Relaxed structures: Ir4Cu

Films of Ir4Cu with (101) faces were cut to different thicknesses. Each has the bulk's composition, and bare surfaces. Indices refer to the conventional cell of the ordered crystal (I4/m). On the cubic axes of the simpler crystal in which Cu and Ir aren't told apart, (101) is of the type {531}. The in-plane lattice was held at the bulk's, and all atoms relaxed.

The (101) surface of Ir4Cu (I4/m), 6.4 Å film, relaxed in r2SCAN:
10
Lattice="4.6561 -0.0004 0 -0.7794 4.5904 0 0 0 18.7471" pbc="T T F"
Ir 0.513 1.686 6.676
Ir 3.958 3.811 7.163
Cu 2.901 1.239 7.602
Ir 1.597 3.39 8.431
Ir 0.734 0.942 9.062
Ir 3.904 3.005 9.685
Ir 3.041 0.557 10.316
Cu 1.737 2.708 11.145
Ir 0.68 0.136 11.584
Ir 4.125 2.261 12.071

The (101) surface of Ir4Cu (I4/m), 6.4 Å film, relaxed in PBEsol:
10
Lattice="4.639 0.0001 0 -0.776 4.5737 0 0 0 18.7471" pbc="T T F"
Ir 0.525 1.685 6.687
Ir 3.939 3.801 7.167
Cu 2.907 1.247 7.635
Ir 1.59 3.384 8.429
Ir 0.735 0.936 9.071
Ir 3.886 2.997 9.676
Ir 3.031 0.549 10.318
Cu 1.714 2.686 11.112
Ir 0.683 0.133 11.58
Ir 4.097 2.248 12.06

The (101) surface of Ir4Cu (I4/m), 9.6 Å film, relaxed in r2SCAN:
15
Lattice="4.6561 -0.0004 0 -0.7794 4.5904 0 0 0 21.9522" pbc="T T F"
Ir 0.526 1.702 6.676
Ir 3.958 3.834 7.159
Cu 2.927 1.264 7.636
Ir 1.6 3.413 8.399
Ir 0.747 0.935 9.066
Ir 3.892 3.005 9.707
Ir 3.089 0.517 10.333
Cu 1.54 2.631 10.976
Ir 0.77 0.155 11.62
Ir 3.844 2.258 12.246
Ir 2.333 4.328 12.886
Ir 1.48 1.85 13.553
Cu 0.153 3.999 14.316
Ir 3.778 1.428 14.793
Ir 2.554 3.561 15.276

The (101) surface of Ir4Cu (I4/m), 9.6 Å film, relaxed in PBEsol:
15
Lattice="4.639 0.0001 0 -0.776 4.5737 0 0 0 21.9522" pbc="T T F"
Ir 0.533 1.699 6.692
Ir 3.939 3.821 7.173
Cu 2.927 1.267 7.664
Ir 1.591 3.405 8.407
Ir 0.744 0.929 9.078
Ir 3.878 2.996 9.711
Ir 3.077 0.517 10.336
Cu 1.535 2.622 10.976
Ir 0.768 0.154 11.616
Ir 3.83 2.248 12.241
Ir 2.325 4.315 12.875
Ir 1.478 1.839 13.546
Cu 0.143 3.977 14.288
Ir 3.769 1.423 14.78
Ir 2.537 3.545 15.26

The (101) surface of Ir4Cu (I4/m), 12.8 Å film, relaxed in r2SCAN:
20
Lattice="4.6561 -0.0004 0 -0.7794 4.5904 0 0 0 25.1572" pbc="T T F"
Ir 0.523 1.698 6.662
Ir 3.962 3.83 7.156
Cu 2.929 1.25 7.628
Ir 1.602 3.399 8.394
Ir 0.751 0.927 9.054
Ir 3.899 2.996 9.708
Ir 3.092 0.513 10.326
Cu 1.551 2.631 10.972
Ir 0.775 0.16 11.606
Ir 3.847 2.244 12.246
Ir 2.331 4.335 12.912
Ir 1.526 1.828 13.551
Cu -0.029 3.948 14.185
Ir 3.865 1.475 14.832
Ir 2.279 3.582 15.449
Ir 1.55 1.062 16.103
Ir -0.08 3.18 16.764
Cu 4.028 0.738 17.529
Ir 2.216 2.749 18.001
Ir 1.779 0.291 18.495

The (101) surface of Ir4Cu (I4/m), 12.8 Å film, relaxed in PBEsol:
20
Lattice="4.639 0.0001 0 -0.776 4.5737 0 0 0 25.1572" pbc="T T F"
Ir 0.529 1.695 6.686
Ir 3.942 3.816 7.176
Cu 2.929 1.256 7.665
Ir 1.592 3.393 8.407
Ir 0.748 0.923 9.074
Ir 3.883 2.989 9.718
Ir 3.079 0.513 10.337
Cu 1.544 2.624 10.977
Ir 0.771 0.16 11.611
Ir 3.832 2.236 12.246
Ir 2.324 4.32 12.912
Ir 1.522 1.822 13.547
Cu -0.027 3.932 14.181
Ir 3.853 1.469 14.82
Ir 2.273 3.566 15.44
Ir 1.545 1.059 16.084
Ir -0.075 3.162 16.75
Cu 4.003 0.726 17.492
Ir 2.214 2.739 17.981
Ir 1.763 0.286 18.471
